Relaxed structures: RbBr2Cl

In RbBr2Cl, one Br atom in 12 (4-fold site) was replaced by Se or I. All runs used one cell of 24 atoms, in which the atoms and the lattice relaxed.

RbBr2Cl (P-1), relaxed in SG4 (VASP):
{"group": "P-1", "cell": {"a": 6.249, "b": 7.678, "c": 8.841, "alpha": 99.21, "beta": 91.59, "gamma": 110.75}, "sites": [["Br", "2i", 0.1291, 0.1504, 0.8963], ["Br", "2i", 0.2223, 0.409, 0.7443], ["Cl", "2i", 0.3251, 0.6703, 0.5936], ["Rb", "2i", 0.1679, 0.3242, 0.2943]]}

Se substituting for Br (4-fold site) in RbBr2Cl (P-1), 1 in 12, spin-polarized, relaxed in PBEsol (our DFT code):
24
Lattice="3.1548 5.4759 8.5341 6.4307 1.7524 -8.6806 -8.8476 6.5677 0.2645" pbc="T T T"
Br 3.398 5.21 -6.384
Rb 6.47 3.474 -6.163
Cl 3.458 3.095 -5.014
Cl 0.273 5.43 -3.559
Cl 6.417 5.584 -3.614
Rb 3.349 5.217 -2.57
Rb -2.762 5.105 -2.486
Br 0.33 3.315 -2.218
Se -2.3 10.444 -1.629
Br 0.404 1.219 -0.886
Br -2.153 8.129 -0.756
Br 3.985 8.204 -0.843
Br 2.937 5.764 0.838
Br -3.061 5.538 0.942
Br 0.125 12.554 0.897
Br 3.044 3.663 2.158
Br 0.316 10.481 2.259
Rb 3.517 8.738 2.569
Rb -2.652 8.479 2.702
Cl 0.46 8.402 3.63
Cl -5.723 8.105 3.747
Cl -2.688 10.631 5.122
Rb -5.713 10.242 6.189
Br -2.575 8.531 6.485

I substituting for Br (4-fold site) in RbBr2Cl (P-1), 1 in 12, relaxed in PBEsol (our DFT code):
24
Lattice="3.2095 5.5623 8.4973 6.378 1.8912 -8.6522 -8.8707 6.7938 0.1371" pbc="T T T"
Br 3.3 5.444 -6.339
Rb 6.418 3.683 -6.139
Cl 3.381 3.309 -5.024
Cl 6.377 5.776 -3.624
Cl 0.201 5.502 -3.521
Rb 3.283 5.493 -2.628
Rb -2.818 5.161 -2.432
Br 0.329 3.388 -2.2
I -2.322 10.348 -2.107
Br 3.886 8.505 -0.964
Br 0.486 1.288 -0.874
Br -2.088 8.096 -0.729
Br 2.975 6.018 0.778
Br 0.284 13.005 0.81
Br -3.144 5.66 1.008
Br 3.079 3.912 2.097
Br 0.38 10.903 2.138
Rb 3.513 9.037 2.45
Rb -2.646 8.799 2.578
Cl 0.454 8.785 3.463
Cl -5.725 8.588 3.558
Cl -2.669 10.858 5.074
Rb -5.724 10.686 6.032
Br -2.607 8.725 6.38

I substituting for Br (4-fold site) in RbBr2Cl (P-1), 1 in 12, relaxed in SG4 (VASP):
24
Lattice="3.2497 5.6455 8.6678 6.4599 1.8776 -8.7992 -9.0605 6.9564 0.1297" pbc="T T T"
Br 3.329 5.543 -6.453
Rb 6.494 3.7 -6.242
Cl 3.4 3.415 -5.14
Cl 6.461 5.752 -3.645
Cl 0.188 5.511 -3.549
Rb 3.313 5.55 -2.652
Rb -2.893 5.261 -2.473
Br 0.297 3.404 -2.23
I -2.43 10.494 -2.142
Br 3.868 8.632 -0.974
Br 0.439 1.311 -0.899
Br -2.193 8.255 -0.75
Br 2.989 6.103 0.813
Br 0.251 13.211 0.855
Br -3.197 5.764 1.035
Br 3.113 4.005 2.136
Br 0.346 11.117 2.188
Rb 3.525 9.177 2.504
Rb -2.733 8.963 2.623
Cl 0.412 9.007 3.511
Cl -5.869 8.85 3.584
Cl -2.756 10.984 5.208
Rb -5.865 10.888 6.161
Br -2.698 8.858 6.512
